MnTaN2 (P-6m2)

The starting structure is that of WC (P-6m2), with C replaced by N and W replaced by equal parts of Ta and Mn in one ordered arrangement.

How was it computed?
We optimised the atoms and lattice with plane-wave PBE in VASP, keeping the symmetry. We then ran r2SCAN (Quantum ESPRESSO) on the result. For comparison we relaxed it with the machine-learned potential PET-OMat-S.

Computing times, on virtual CPUs of a shared server
Method | k-points | One run
PBE (VASP) | 14×14×6 | not given
r2SCAN (Quantum ESPRESSO) | 14×14×6 | 5.1 min on 6 CPUs
PET-OMat-S | n/a | under 1 s on 1 CPU
One run is the wall time to compute the 4-atom cell from scratch, at fixed geometry with those k-points, plus any analysis of its bands, orbitals and charges, which differs between methods.

A machine-learned potential finds that this structure, once disturbed, distorts and gains at least 105 meV per atom. The density of states is a broadened average over interpolated bands, and can be 20% or more from the value at the Fermi level itself. The formation energy's elemental references include antiferromagnetic fcc Mn. The Fermi velocity is from interpolated bands, which at times puts it 10 to 20% too low. Bulk MnTaN2 was computed with parallel spins. At its relaxed geometry under PBE, the lower of two antiparallel starts ends about 115 meV per magnetic atom lower, so the moment, gap and stability given are not the ground state's.

Where are the atoms?
The crystal is hexagonal (P-6m2). Its primitive cell in fractional coordinates:
a, b, c = 2.912, 2.912, 5.442 Å; α, β, γ = 90°, 90°, 120°
N 0.6667 0.3333 0.2537
N 0.6667 0.3333 0.7463
Mn 0 0 0.5
Ta 0 0 0

What does the calculation predict?
Property | PBE | PET-OMat-S | r2SCAN
Formation energy (eV/atom) | −0.546 | −0.628 | n/a
Spin moment per atom (μB) | 0.57 | n/a | 1.01
Volume per atom (Å³) | 9.99 | 10.12 | n/a
Density of states at E_F (states/eV per atom) | 0.54 | n/a | 0.25
Mean Fermi velocity (10⁵ m/s) | 2.1 | n/a | 2.2

It has no band gap in PBE.

What is known of its stability?
At 0 K, PET-OMat-S finds it unstable, with imaginary vibration at the zone centre (down to 194i cm⁻¹).